Computed properties of Na2InAlCl6 (P4/mmm)

Na2InAlCl6 was derived from Na2TlAlCl6 (P4/mmm; itself made from CsTlF3 by substitution) by replacing Tl by In.

How was it computed?
The geometry is from PBEsol (GPAW, 550 eV cutoff) under symmetry constraints. Values from the machine-learned potential PET-MAD-S 1.6 follow a separate relaxation.

Computing times, on virtual CPUs of a shared server
Method | k-points | One run
PBEsol (GPAW) | 6×6×3 | 4.3 min on 2 CPUs
PET-MAD-S 1.6 | n/a | under 1 s on 1 CPU
One run is the wall time to compute the 10-atom cell from scratch, at fixed geometry with those k-points, plus any analysis of its bands, orbitals and charges, which differs between methods.

A machine-learned potential finds that this structure, once disturbed, distorts and gains at least 311 meV per atom. The density of states is a broadened average over interpolated bands, and can be 20% or more from the value at the Fermi level itself.

Where are the atoms?
The crystal is tetragonal (P4/mmm). Its primitive cell in JSON:
{"lattice_angstrom": [[5.2227, 0.0, 0.0], [0.0, 5.2227, 0.0], [0.0, 0.0, 10.1436]], "species": ["Na", "Na", "Al", "Cl", "Cl", "Cl", "Cl", "Cl", "Cl", "In"], "fractional": [[0.0, 0.0, 0.7749], [0.0, 0.0, 0.2251], [0.5, 0.5, 0.5], [0.0, 0.5, 0.0], [0.5, 0.5, 0.7243], [0.5, 0.0, 0.0], [0.0, 0.5, 0.5], [0.5, 0.5, 0.2757], [0.5, 0.0, 0.5], [0.5, 0.5, 0.0]]}

What is known of its stability?
At 0 K, PET-MAD-S 1.6 finds it unstable, with imaginary vibration at the zone centre (down to 130i cm⁻¹).

What does the calculation predict?
Method | Formation energy (eV/atom) | Volume per atom (Å³) | Density of states at E_F (states/eV per atom)
PBEsol | −1.238 | 27.67 | 0.15
PET-MAD-S 1.6 | −1.416 | 27.42 | n/a

It has no band gap in PBEsol.